Relaxed structures: Ga3Al3N4P2

One point defect at a time was put into Ga3Al3N4P2: N vacancy (site 3 of 4); Ga-on-P antisite (site 1 of 2). The perfect cell has 36 atoms. Its lattice was held, and the atoms relaxed.

Ga3Al3N4P2 (P3m1), relaxed in r2SCAN+D3(BJ)-ATM:
{"group": "P3m1", "cell": {"a": 3.343, "c": 16.67}, "sites": [["Al", "1c", "2/3", "1/3", 0.343], ["Al", "1c", "2/3", "1/3", 0.6371], ["Al", "1c", "2/3", "1/3", 0.9899], ["Ga", "1b", "1/3", "2/3", 0.1957], ["Ga", "1b", "1/3", "2/3", 0.4903], ["Ga", "1b", "1/3", "2/3", 0.8431], ["N", "1b", "1/3", "2/3", 0.3137], ["N", "1b", "1/3", "2/3", 0.6083], ["N", "1b", "1/3", "2/3", 0.9613], ["N", "1c", "2/3", "1/3", 0.4567], ["P", "1c", "2/3", "1/3", 0.1317], ["P", "1c", "2/3", "1/3", 0.7791]]}

A neutral N vacancy (site 3 of 4) in Ga3Al3N4P2 (P3m1), 36-atom cell, relaxed in r2SCAN:
{"group": "P31m", "cell": {"a": 5.807, "c": 16.716}, "sites": [["Al", "1a", 0, 0, 0.0109], ["Al", "1a", 0, 0, 0.3634], ["Al", "1a", 0, 0, 0.6491], ["Al", "2b", "1/3", "2/3", 0.0096], ["Al", "2b", "1/3", "2/3", 0.3668], ["Al", "2b", "1/3", "2/3", 0.6546], ["Ga", "3c", 0, 0.3277, 0.5123], ["Ga", "3c", 0, 0.3308, 0.8029], ["Ga", "3c", 0, 0.3355, 0.1574], ["N", "2b", "1/3", "2/3", 0.5418], ["N", "3c", 0, 0.3305, 0.3925], ["N", "3c", 0, 0.3319, 0.6852], ["N", "3c", 0, 0.3342, 0.0391], ["P", "1a", 0, 0, 0.2204], ["P", "1a", 0, 0, 0.8692], ["P", "2b", "1/3", "2/3", 0.2228], ["P", "2b", "1/3", "2/3", 0.8673]]}

A neutral N vacancy (site 3 of 4) in Ga3Al3N4P2 (P3m1), 36-atom cell, relaxed in PBEsol:
{"group": "P31m", "cell": {"a": 5.797, "c": 16.735}, "sites": [["Al", "1a", 0, 0, 0.0117], ["Al", "1a", 0, 0, 0.3639], ["Al", "1a", 0, 0, 0.6473], ["Al", "2b", "1/3", "2/3", 0.01], ["Al", "2b", "1/3", "2/3", 0.369], ["Al", "2b", "1/3", "2/3", 0.6536], ["Ga", "3c", 0, 0.6635, 0.1571], ["Ga", "3c", 0, 0.6695, 0.8016], ["Ga", "3c", 0, 0.6762, 0.5127], ["N", "2b", "1/3", "2/3", 0.5407], ["N", "3c", 0, 0.6656, 0.0391], ["N", "3c", 0, 0.668, 0.6845], ["N", "3c", 0, 0.6703, 0.3927], ["P", "1a", 0, 0, 0.2208], ["P", "1a", 0, 0, 0.8697], ["P", "2b", "1/3", "2/3", 0.2242], ["P", "2b", "1/3", "2/3", 0.8676]]}

A neutral N vacancy (site 3 of 4) in Ga3Al3N4P2 (P3m1), 36-atom cell, relaxed in r2SCAN+D3(BJ)-ATM:
{"group": "P31m", "cell": {"a": 5.79, "c": 16.67}, "sites": [["Al", "1a", 0, 0, 0.3516], ["Al", "1a", 0, 0, 0.6367], ["Al", "1a", 0, 0, 0.989], ["Al", "2b", "1/3", "2/3", 0.3456], ["Al", "2b", "1/3", "2/3", 0.6327], ["Al", "2b", "1/3", "2/3", 0.9904], ["Ga", "3c", 0, 0.3262, 0.4876], ["Ga", "3c", 0, 0.3306, 0.1973], ["Ga", "3c", 0, 0.3358, 0.8426], ["N", "2b", "1/3", "2/3", 0.4584], ["N", "3c", 0, 0.3301, 0.6074], ["N", "3c", 0, 0.3318, 0.315], ["N", "3c", 0, 0.3343, 0.9609], ["P", "1a", 0, 0, 0.1306], ["P", "1a", 0, 0, 0.7796], ["P", "2b", "1/3", "2/3", 0.1326], ["P", "2b", "1/3", "2/3", 0.7768]]}

A neutral Ga-on-P antisite (site 1 of 2) in Ga3Al3N4P2 (P3m1), 36-atom cell, relaxed in r2SCAN:
{"group": "P31m", "cell": {"a": 5.807, "c": 16.716}, "sites": [["Al", "1a", 0, 0, 0.0216], ["Al", "1a", 0, 0, 0.3619], ["Al", "1a", 0, 0, 0.6547], ["Al", "2b", "1/3", "2/3", 0.012], ["Al", "2b", "1/3", "2/3", 0.365], ["Al", "2b", "1/3", "2/3", 0.6528], ["Ga", "1a", 0, 0, 0.8821], ["Ga", "3c", 0, 0.3183, 0.798], ["Ga", "3c", 0, 0.3316, 0.5084], ["Ga", "3c", 0, 0.3405, 0.1602], ["N", "1a", 0, 0, 0.5418], ["N", "2b", "1/3", "2/3", 0.5399], ["N", "3c", 0, 0.3317, 0.3915], ["N", "3c", 0, 0.337, 0.6811], ["N", "3c", 0, 0.3414, 0.0432], ["P", "1a", 0, 0, 0.2194], ["P", "2b", "1/3", "2/3", 0.2252], ["P", "2b", "1/3", "2/3", 0.8657]]}

A neutral Ga-on-P antisite (site 1 of 2) in Ga3Al3N4P2 (P3m1), 36-atom cell, relaxed in PBEsol:
{"group": "P31m", "cell": {"a": 5.797, "c": 16.735}, "sites": [["Al", "1a", 0, 0, 0.0238], ["Al", "1a", 0, 0, 0.3621], ["Al", "1a", 0, 0, 0.6546], ["Al", "2b", "1/3", "2/3", 0.0115], ["Al", "2b", "1/3", "2/3", 0.3661], ["Al", "2b", "1/3", "2/3", 0.6527], ["Ga", "1a", 0, 0, 0.884], ["Ga", "3c", 0, 0.658, 0.1598], ["Ga", "3c", 0, 0.6687, 0.5084], ["Ga", "3c", 0, 0.6842, 0.7974], ["N", "1a", 0, 0, 0.5414], ["N", "2b", "1/3", "2/3", 0.5394], ["N", "3c", 0, 0.6583, 0.0431], ["N", "3c", 0, 0.6631, 0.6805], ["N", "3c", 0, 0.6685, 0.3914], ["P", "1a", 0, 0, 0.2192], ["P", "2b", "1/3", "2/3", 0.2262], ["P", "2b", "1/3", "2/3", 0.8656]]}

A neutral Ga-on-P antisite (site 1 of 2) in Ga3Al3N4P2 (P3m1), 36-atom cell, relaxed in r2SCAN+D3(BJ)-ATM:
{"group": "P31m", "cell": {"a": 5.79, "c": 16.67}, "sites": [["Al", "1a", 0, 0, 0.3451], ["Al", "1a", 0, 0, 0.6382], ["Al", "1a", 0, 0, 0.9781], ["Al", "2b", "1/3", "2/3", 0.3471], ["Al", "2b", "1/3", "2/3", 0.6348], ["Al", "2b", "1/3", "2/3", 0.9882], ["Ga", "1a", 0, 0, 0.1176], ["Ga", "3c", 0, 0.3178, 0.2019], ["Ga", "3c", 0, 0.3315, 0.4916], ["Ga", "3c", 0, 0.3408, 0.8399], ["N", "1a", 0, 0, 0.4582], ["N", "2b", "1/3", "2/3", 0.4602], ["N", "3c", 0, 0.3317, 0.6086], ["N", "3c", 0, 0.337, 0.319], ["N", "3c", 0, 0.3415, 0.9569], ["P", "1a", 0, 0, 0.7807], ["P", "2b", "1/3", "2/3", 0.1343], ["P", "2b", "1/3", "2/3", 0.7746]]}
